Relaxed structures: Rb2AgVSe4

Films of Rb2AgVSe4 with (100) faces were cut to different thicknesses. Each has the bulk's composition, and bare surfaces. The in-plane lattice was held at the bulk's, and all atoms relaxed.

Rb2AgVSe4 (Fddd), relaxed in r2SCAN:
{"group": "Fddd", "origin": 2, "cell": {"a": 6.01, "b": 13.903, "c": 24.105}, "sites": [["Ag", "8b", 0.125, 0.125, 0.625], ["Rb", "16g", 0.125, 0.125, 0.3065], ["Se", "32h", 0.0832, 0.2762, 0.4316], ["V", "8a", 0.125, 0.125, 0.125]]}

Rb2AgVSe4 (Fddd), relaxed in PBEsol:
{"group": "Fddd", "origin": 2, "cell": {"a": 5.89, "b": 13.664, "c": 23.708}, "sites": [["Ag", "8b", 0.125, 0.125, 0.625], ["Rb", "16g", 0.125, 0.125, 0.3067], ["Se", "32h", 0.0867, 0.2746, 0.4325], ["V", "8a", 0.125, 0.125, 0.125]]}

The (100) surface of Rb2AgVSe4 (Fddd), 4.4 Å film, spin-polarized, relaxed in r2SCAN:
24
Lattice="13.9027 0 0 -6.9514 12.0528 0 0 0 16.3963" pbc="T T F"
V 6.951 0 5.921
Se 3.441 4.846 6.024
Se 3.511 7.207 6.024
Rb 6.96 4.546 6.646
Rb -0.009 7.507 6.646
Se -2.137 4.677 6.92
Se 9.089 7.376 6.92
Se 5.391 1.309 7.117
Se 1.56 10.744 7.117
Ag 0 0 7.709
Rb 10.427 1.675 8.198
V -3.476 6.026 8.198
Ag 3.476 6.026 8.198
Rb -3.476 10.378 8.198
Ag 6.951 0 8.688
Se 1.56 1.309 9.279
Se 5.391 10.744 9.279
Se 9.089 4.677 9.476
Se -2.137 7.376 9.476
Rb -0.009 4.546 9.75
Rb 6.96 7.507 9.75
Se 3.511 4.846 10.372
Se 3.441 7.207 10.372
V 0 0 10.475

The (100) surface of Rb2AgVSe4 (Fddd), 4.4 Å film, spin-polarized, relaxed in PBEsol:
24
Lattice="13.6641 0 0 -6.8321 11.8541 0 0 0 16.3963" pbc="T T F"
V 6.832 0 5.989
Se 3.377 4.741 6.035
Se 3.455 7.113 6.035
Rb 6.835 4.5 6.647
Rb -0.003 7.354 6.647
Se -2.082 4.585 6.924
Se 8.914 7.269 6.924
Se 5.287 1.274 7.173
Se 1.546 10.58 7.173
Ag 0 0 7.676
Rb 10.248 1.699 8.198
V -3.416 5.927 8.198
Ag 3.416 5.927 8.198
Rb -3.416 10.155 8.198
Ag 6.832 0 8.721
Se 1.546 1.274 9.223
Se 5.287 10.58 9.223
Se 8.914 4.585 9.472
Se -2.082 7.269 9.472
Rb -0.003 4.5 9.749
Rb 6.835 7.354 9.749
V 0 0 10.407
Se 3.455 4.741 10.361
Se 3.377 7.113 10.361

The (100) surface of Rb2AgVSe4 (Fddd), 5.9 Å film, spin-polarized, relaxed in r2SCAN:
32
Lattice="13.9027 0 0 -6.9514 12.0528 0 0 0 17.8688" pbc="T T F"
V 6.951 0 4.878
Se 5.258 1.036 5.964
Se 1.694 11.017 5.964
Ag 0 0 6.852
Se -2.161 4.747 6.957
Se 9.112 7.306 6.957
Rb 6.234 4.393 7.306
Rb 0.718 7.659 7.306
Ag 6.951 0 7.671
Se 2.909 4.926 7.863
Se 4.042 7.127 7.863
Rb 10.432 1.719 8.121
Rb -3.481 10.334 8.121
V -3.476 6.026 8.24
Se 1.444 1.404 8.337
Se 5.508 10.649 8.337
Se 8.983 4.622 9.532
Se -2.032 7.431 9.532
V 0 0 9.629
Rb -0.005 4.308 9.748
Rb 6.956 7.745 9.748
Se 7.518 1.1 10.006
Se -0.566 10.953 10.006
Ag 3.476 6.026 10.198
Rb 4.193 1.633 10.563
Rb 2.758 10.42 10.563
Se 12.588 1.279 10.912
Se -5.636 10.774 10.912
Ag -3.476 6.026 11.016
Se 5.169 4.99 11.905
Se 1.782 7.063 11.905
V 3.476 6.026 12.991

The (100) surface of Rb2AgVSe4 (Fddd), 5.9 Å film, spin-polarized, relaxed in PBEsol:
32
Lattice="13.6641 0 0 -6.8321 11.8541 0 0 0 17.8688" pbc="T T F"
V 6.832 0 4.929
Se 5.152 1.028 6.02
Se 1.68 10.826 6.02
Ag 0 0 6.845
Se -2.073 4.698 7.019
Se 8.905 7.156 7.019
Rb 6.146 4.324 7.384
Rb 0.686 7.53 7.384
Ag 6.832 0 7.679
Se 2.846 4.823 7.899
Se 3.986 7.031 7.899
Rb 10.271 1.69 8.065
Rb -3.439 10.164 8.065
Se 1.405 1.452 8.275
V -3.416 5.927 8.31
Se 5.427 10.402 8.275
V 0 0 9.559
Se 8.843 4.475 9.594
Se -2.011 7.379 9.594
Rb -0.023 4.237 9.803
Rb 6.855 7.617 9.803
Se 7.402 1.104 9.97
Se -0.57 10.75 9.97
Ag 3.416 5.927 10.189
Rb 4.102 1.603 10.485
Rb 2.73 10.251 10.485
Se 12.322 1.229 10.85
Se -5.489 10.625 10.85
Ag -3.416 5.927 11.023
Se 5.096 4.899 11.848
Se 1.736 6.955 11.848
V 3.416 5.927 12.939

The (100) surface of Rb2AgVSe4 (Fddd), 7.4 Å film, spin-polarized, relaxed in r2SCAN:
40
Lattice="13.9027 0 0 -6.9514 12.0528 0 0 0 19.3414" pbc="T T F"
Se 3.058 4.925 6.087
Se 3.893 7.128 6.087
V 6.951 0 6.706
Rb 6.512 4.766 6.708
Rb 0.439 7.287 6.708
Ag 0 0 6.781
Se -2.242 4.628 6.763
Se 9.193 7.425 6.763
Se 5.528 1.38 7.827
Se 1.424 10.673 7.827
V -3.476 6.026 8.018
Se 1.419 1.366 8.34
Se 5.532 10.687 8.34
Rb 10.299 1.708 8.359
Ag 3.476 6.026 8.434
Rb -3.348 10.345 8.359
Se 8.929 4.744 9.291
Se -1.978 7.308 9.291
V 0 0 9.671
Ag 6.951 0 9.671
Rb 0 4.258 9.671
Rb 6.951 7.795 9.671
Se 4.974 4.744 10.05
Se 1.978 7.308 10.05
Ag -3.476 6.026 10.907
Se 12.484 1.366 11.001
Rb 3.603 1.708 10.983
Rb 3.348 10.345 10.983
Se -5.532 10.687 11.001
V 3.476 6.026 11.324
Se 8.375 1.38 11.515
Se -1.424 10.673 11.515
Ag 0 0 12.56
V 6.951 0 12.636
Se 2.242 4.628 12.579
Rb 7.391 4.766 12.633
Rb -0.439 7.287 12.633
Se 4.709 7.425 12.579
Se 10.845 4.925 13.254
Se -3.893 7.128 13.254

The (100) surface of Rb2AgVSe4 (Fddd), 7.4 Å film, spin-polarized, relaxed in PBEsol:
40
Lattice="13.6641 0 0 -6.8321 11.8541 0 0 0 19.3414" pbc="T T F"
Se 2.967 4.824 6.174
Se 3.865 7.03 6.174
Rb 6.375 4.733 6.697
Rb 0.457 7.121 6.697
V 6.832 0 6.815
Se -2.209 4.512 6.774
Se 9.041 7.342 6.774
Ag 0 0 6.89
Se 5.385 1.365 7.889
Se 1.447 10.489 7.889
V -3.416 5.927 8.03
Rb 10.067 1.733 8.336
Rb -3.234 10.121 8.336
Se 1.419 1.36 8.387
Se 5.413 10.494 8.387
Ag 3.416 5.927 8.487
Se 8.723 4.671 9.284
Se -1.89 7.183 9.284
V 0 0 9.671
Ag 6.832 0 9.671
Rb 0 4.241 9.671
Rb 6.832 7.613 9.671
Se 4.942 4.671 10.057
Se 1.89 7.183 10.057
Ag -3.416 5.927 10.854
Se 12.245 1.36 10.955
Rb 3.598 1.733 11.006
Rb 3.234 10.121 11.006
Se -5.413 10.494 10.955
V 3.416 5.927 11.312
Se 8.279 1.365 11.452
Se -1.447 10.489 11.452
Ag 0 0 12.451
V 6.832 0 12.526
Se 2.209 4.512 12.568
Rb 7.29 4.733 12.644
Rb -0.457 7.121 12.644
Se 4.623 7.342 12.568
Se 10.697 4.824 13.168
Se -3.865 7.03 13.168
